Relaxed structures: SiS2

Films of SiS2 with (110) faces were cut to different thicknesses. Each has the bulk's composition, and bare surfaces. The in-plane lattice was held at the bulk's, and all atoms relaxed.

The (110) surface of SiS2 (I-42d), 7.6 Å film, relaxed in PBEsol (VASP):
12
Lattice="5.7993 0.1081 0 -0.71 5.7567 0 0 0 18.8413" pbc="T T F"
S 0.227 4.672 5.731
S 3.452 2.347 6.619
Si 5.321 3.35 6.847
S 0.506 2.156 8.372
Si 2.509 2.923 8.447
S 2.898 5.025 8.53
S 3.253 2.146 10.311
Si 2.154 5.801 10.394
S 0.151 5.035 10.469
Si 5.676 0.472 11.995
S 3.097 5.225 12.222
S 0.582 1.794 13.11

The (110) surface of SiS2 (I-42d), 9.5 Å film, relaxed in PBEsol (VASP):
15
Lattice="5.7993 0.1081 0 -0.71 5.7567 0 0 0 20.7445" pbc="T T F"
S 0.232 4.668 5.707
S 3.447 2.353 6.592
Si 5.32 3.35 6.826
S 0.497 2.167 8.365
Si 2.503 2.919 8.423
S 2.902 5.022 8.506
S 3.303 2.149 10.262
Si 2.195 5.806 10.372
S 0.173 5.116 10.483
S 3.071 5.216 12.239
Si 0.007 0.043 12.321
S 0.47 2.135 12.38
Si 5.067 3.058 13.919
S -0.01 4.945 14.153
S 3.756 2.154 15.037

The (110) surface of SiS2 (I-42d), 11.4 Å film, relaxed in PBEsol (VASP):
18
Lattice="5.7993 0.1081 0 -0.71 5.7567 0 0 0 22.6477" pbc="T T F"
S 0.229 4.659 5.681
S 3.442 2.351 6.575
Si 5.316 3.347 6.805
S 0.494 2.17 8.347
Si 2.5 2.922 8.406
S 2.898 5.027 8.477
S 3.297 2.158 10.249
Si 2.915 0.058 10.347
S 0.183 5.113 10.46
S 3.083 5.167 12.188
Si 0.015 0.004 12.3
S 0.397 2.104 12.399
Si 5.4 2.976 14.242
S -0.002 4.973 14.171
S 3.394 2.224 14.3
Si 2.416 3.293 15.843
S 0.543 2.297 16.073
S 3.129 4.713 16.967

The (110) surface of SiS2 (I-42d), 13.3 Å film, relaxed in PBEsol (VASP):
21
Lattice="5.7993 0.1081 0 -0.71 5.7567 0 0 0 24.5508" pbc="T T F"
S 0.227 4.647 5.655
S 3.435 2.346 6.557
Si 5.31 3.34 6.786
S 0.487 2.167 8.332
Si 2.494 2.919 8.388
S 2.894 5.023 8.461
S 3.293 2.154 10.229
Si 2.909 0.055 10.331
S 0.175 5.113 10.432
S 3.072 5.17 12.177
Si -0.704 5.752 12.275
S 0.404 2.095 12.374
S 0.052 4.971 14.119
Si -0.354 2.869 14.22
S 3.42 2.302 14.322
S 0.524 2.292 16.09
Si 2.551 2.984 16.163
S 3.013 5.077 16.219
Si 2.53 0.137 17.765
S 3.25 2.133 17.994
S 0.521 4.985 18.895
